Relaxed structures: BaIrRhO6

A uniaxial stress strained BaIrRhO6 along [0001]. Positive strain is tensile. The atoms and the rest of the lattice relaxed, so that the only stress is the imposed one.

BaIrRhO6 (P312), relaxed in HSE06 (our DFT code):
{"group": "P312", "cell": {"a": 5.246, "c": 5.586}, "sites": [["Ba", "1a", 0, 0, 0], ["Ir", "1f", "2/3", "1/3", 0.5], ["O", "6l", 0.3989, 0.0074, 0.6907], ["Rh", "1d", "1/3", "2/3", 0.5]]}

BaIrRhO6 (P312), relaxed in HISS+SOC (our DFT code):
{"group": "P312", "cell": {"a": 5.199, "c": 5.643}, "sites": [["Ba", "1a", 0, 0, 0], ["Ir", "1f", "2/3", "1/3", 0.5], ["O", "6l", 0.3906, 0.0028, 0.6872], ["Rh", "1d", "1/3", "2/3", 0.5]]}

BaIrRhO6 (P312), relaxed in LDA (SIESTA):
{"group": "P312", "cell": {"a": 5.239, "c": 5.383}, "sites": [["Ba", "1a", 0, 0, 0], ["Ir", "1f", "2/3", "1/3", 0.5], ["O", "6l", 0.3963, 0.004, 0.6986], ["Rh", "1d", "1/3", "2/3", 0.5]]}

BaIrRhO6 (P312), -1% uniaxial strain along [0001], relaxed in r2SCAN (our DFT code):
{"group": "P312", "cell": {"a": 5.282, "c": 5.51}, "sites": [["Ba", "1a", 0, 0, 0], ["Ir", "1f", "2/3", "1/3", 0.5], ["O", "6l", 0.3979, 0.0049, 0.695], ["Rh", "1d", "1/3", "2/3", 0.5]]}

BaIrRhO6 (P312), -1% uniaxial strain along [0001], relaxed in PBEsol (our DFT code):
{"group": "P312", "cell": {"a": 5.276, "c": 5.427}, "sites": [["Ba", "1a", 0, 0, 0], ["Ir", "1f", "2/3", "1/3", 0.5], ["O", "6l", 0.396, 0.0039, 0.6967], ["Rh", "1d", "1/3", "2/3", 0.5]]}

BaIrRhO6 (P312), -1% uniaxial strain along [0001], relaxed in HSE06 (our DFT code):
{"group": "P312", "cell": {"a": 5.254, "c": 5.531}, "sites": [["Ba", "1a", 0, 0, 0], ["Ir", "1f", "2/3", "1/3", 0.5], ["O", "6l", 0.3993, 0.0074, 0.6922], ["Rh", "1d", "1/3", "2/3", 0.5]]}

BaIrRhO6 (P312), -1% uniaxial strain along [0001], relaxed in HISS+SOC (our DFT code):
{"group": "P312", "cell": {"a": 5.207, "c": 5.586}, "sites": [["Ba", "1a", 0, 0, 0], ["Ir", "1f", "2/3", "1/3", 0.5], ["O", "6l", 0.3912, 0.0029, 0.6886], ["Rh", "1d", "1/3", "2/3", 0.5]]}

BaIrRhO6 (P312), -1% uniaxial strain along [0001], relaxed in LDA (SIESTA):
{"group": "P312", "cell": {"a": 5.248, "c": 5.329}, "sites": [["Ba", "1a", 0, 0, 0], ["Ir", "1f", "2/3", "1/3", 0.5], ["O", "6l", 0.3969, 0.004, 0.7001], ["Rh", "1d", "1/3", "2/3", 0.5]]}

BaIrRhO6 (P312), -0.5% uniaxial strain along [0001], relaxed in r2SCAN (our DFT code):
{"group": "P312", "cell": {"a": 5.278, "c": 5.538}, "sites": [["Ba", "1a", 0, 0, 0], ["Ir", "1f", "2/3", "1/3", 0.5], ["O", "6l", 0.3977, 0.0048, 0.6942], ["Rh", "1d", "1/3", "2/3", 0.5]]}

BaIrRhO6 (P312), -0.5% uniaxial strain along [0001], relaxed in PBEsol (our DFT code):
{"group": "P312", "cell": {"a": 5.272, "c": 5.454}, "sites": [["Ba", "1a", 0, 0, 0], ["Ir", "1f", "2/3", "1/3", 0.5], ["O", "6l", 0.3957, 0.0039, 0.6959], ["Rh", "1d", "1/3", "2/3", 0.5]]}

BaIrRhO6 (P312), -0.5% uniaxial strain along [0001], relaxed in HSE06 (our DFT code):
{"group": "P312", "cell": {"a": 5.25, "c": 5.559}, "sites": [["Ba", "1a", 0, 0, 0], ["Ir", "1f", "2/3", "1/3", 0.5], ["O", "6l", 0.3991, 0.0074, 0.6914], ["Rh", "1d", "1/3", "2/3", 0.5]]}

BaIrRhO6 (P312), -0.5% uniaxial strain along [0001], relaxed in HISS+SOC (our DFT code):
{"group": "P312", "cell": {"a": 5.203, "c": 5.614}, "sites": [["Ba", "1a", 0, 0, 0], ["Ir", "1f", "2/3", "1/3", 0.5], ["O", "6l", 0.3909, 0.0029, 0.6879], ["Rh", "1d", "1/3", "2/3", 0.5]]}

BaIrRhO6 (P312), -0.5% uniaxial strain along [0001], relaxed in LDA (SIESTA):
{"group": "P312", "cell": {"a": 5.244, "c": 5.356}, "sites": [["Ba", "1a", 0, 0, 0], ["Ir", "1f", "2/3", "1/3", 0.5], ["O", "6l", 0.3966, 0.004, 0.6994], ["Rh", "1d", "1/3", "2/3", 0.5]]}

BaIrRhO6 (P312), +0.5% uniaxial strain along [0001], relaxed in r2SCAN (our DFT code):
{"group": "P312", "cell": {"a": 5.27, "c": 5.594}, "sites": [["Ba", "1a", 0, 0, 0], ["Ir", "1f", "2/3", "1/3", 0.5], ["O", "6l", 0.3972, 0.0048, 0.6927], ["Rh", "1d", "1/3", "2/3", 0.5]]}

BaIrRhO6 (P312), +0.5% uniaxial strain along [0001], relaxed in PBEsol (our DFT code):
{"group": "P312", "cell": {"a": 5.263, "c": 5.509}, "sites": [["Ba", "1a", 0, 0, 0], ["Ir", "1f", "2/3", "1/3", 0.5], ["O", "6l", 0.3953, 0.0039, 0.6944], ["Rh", "1d", "1/3", "2/3", 0.5]]}

BaIrRhO6 (P312), +0.5% uniaxial strain along [0001], relaxed in HSE06 (our DFT code):
{"group": "P312", "cell": {"a": 5.243, "c": 5.615}, "sites": [["Ba", "1a", 0, 0, 0], ["Ir", "1f", "2/3", "1/3", 0.5], ["O", "6l", 0.3987, 0.0073, 0.6899], ["Rh", "1d", "1/3", "2/3", 0.5]]}

BaIrRhO6 (P312), +0.5% uniaxial strain along [0001], relaxed in HISS+SOC (our DFT code):
{"group": "P312", "cell": {"a": 5.195, "c": 5.671}, "sites": [["Ba", "1a", 0, 0, 0], ["Ir", "1f", "2/3", "1/3", 0.5], ["O", "6l", 0.3903, 0.0028, 0.6865], ["Rh", "1d", "1/3", "2/3", 0.5]]}

BaIrRhO6 (P312), +0.5% uniaxial strain along [0001], relaxed in LDA (SIESTA):
{"group": "P312", "cell": {"a": 5.234, "c": 5.41}, "sites": [["Ba", "1a", 0, 0, 0], ["Ir", "1f", "2/3", "1/3", 0.5], ["O", "6l", 0.396, 0.004, 0.6978], ["Rh", "1d", "1/3", "2/3", 0.5]]}

BaIrRhO6 (P312), +1% uniaxial strain along [0001], relaxed in r2SCAN (our DFT code) (doubtful):
{"group": "P312", "cell": {"a": 5.266, "c": 5.622}, "sites": [["Ba", "1a", 0, 0, 0], ["Ir", "1f", "2/3", "1/3", 0.5], ["O", "6l", 0.397, 0.0048, 0.6919], ["Rh", "1d", "1/3", "2/3", 0.5]]}

BaIrRhO6 (P312), +1% uniaxial strain along [0001], relaxed in PBEsol (our DFT code):
{"group": "P312", "cell": {"a": 5.259, "c": 5.536}, "sites": [["Ba", "1a", 0, 0, 0], ["Ir", "1f", "2/3", "1/3", 0.5], ["O", "6l", 0.395, 0.0039, 0.6937], ["Rh", "1d", "1/3", "2/3", 0.5]]}

BaIrRhO6 (P312), +1% uniaxial strain along [0001], relaxed in HSE06 (our DFT code):
{"group": "P312", "cell": {"a": 5.239, "c": 5.643}, "sites": [["Ba", "1a", 0, 0, 0], ["Ir", "1f", "2/3", "1/3", 0.5], ["O", "6l", 0.3985, 0.0073, 0.6891], ["Rh", "1d", "1/3", "2/3", 0.5]]}

BaIrRhO6 (P312), +1% uniaxial strain along [0001], relaxed in HISS+SOC (our DFT code):
{"group": "P312", "cell": {"a": 5.191, "c": 5.699}, "sites": [["Ba", "1a", 0, 0, 0], ["Ir", "1f", "2/3", "1/3", 0.5], ["O", "6l", 0.39, 0.0027, 0.6857], ["Rh", "1d", "1/3", "2/3", 0.5]]}

BaIrRhO6 (P312), +1% uniaxial strain along [0001], relaxed in LDA (SIESTA):
{"group": "P312", "cell": {"a": 5.23, "c": 5.437}, "sites": [["Ba", "1a", 0, 0, 0], ["Ir", "1f", "2/3", "1/3", 0.5], ["O", "6l", 0.3957, 0.004, 0.697], ["Rh", "1d", "1/3", "2/3", 0.5]]}

BaIrRhO6 (P312), +1% uniaxial strain along [0001], other dimensions held, relaxed in r2SCAN (our DFT code):
{"group": "P312", "cell": {"a": 5.274, "c": 5.622}, "sites": [["Ba", "1a", 0, 0, 0], ["Ir", "1f", "2/3", "1/3", 0.5], ["O", "6l", 0.3971, 0.0049, 0.6917], ["Rh", "1d", "1/3", "2/3", 0.5]]}

BaIrRhO6 (P312), +1% uniaxial strain along [0001], other dimensions held, relaxed in PBEsol (our DFT code):
{"group": "P312", "cell": {"a": 5.268, "c": 5.536}, "sites": [["Ba", "1a", 0, 0, 0], ["Ir", "1f", "2/3", "1/3", 0.5], ["O", "6l", 0.3952, 0.0039, 0.6935], ["Rh", "1d", "1/3", "2/3", 0.5]]}

BaIrRhO6 (P312), +1% uniaxial strain along [0001], other dimensions held, relaxed in HSE06 (our DFT code):
{"group": "P312", "cell": {"a": 5.246, "c": 5.643}, "sites": [["Ba", "1a", 0, 0, 0], ["Ir", "1f", "2/3", "1/3", 0.5], ["O", "6l", 0.3986, 0.0074, 0.689], ["Rh", "1d", "1/3", "2/3", 0.5]]}

BaIrRhO6 (P312), +1% uniaxial strain along [0001], other dimensions held, relaxed in HISS+SOC (our DFT code):
{"group": "P312", "cell": {"a": 5.199, "c": 5.699}, "sites": [["Ba", "1a", 0, 0, 0], ["Ir", "1f", "2/3", "1/3", 0.5], ["O", "6l", 0.3901, 0.0028, 0.6855], ["Rh", "1d", "1/3", "2/3", 0.5]]}

BaIrRhO6 (P312), +1% uniaxial strain along [0001], other dimensions held, relaxed in LDA (SIESTA):
{"group": "P312", "cell": {"a": 5.239, "c": 5.437}, "sites": [["Ba", "1a", 0, 0, 0], ["Ir", "1f", "2/3", "1/3", 0.5], ["O", "6l", 0.3958, 0.0041, 0.6967], ["Rh", "1d", "1/3", "2/3", 0.5]]}
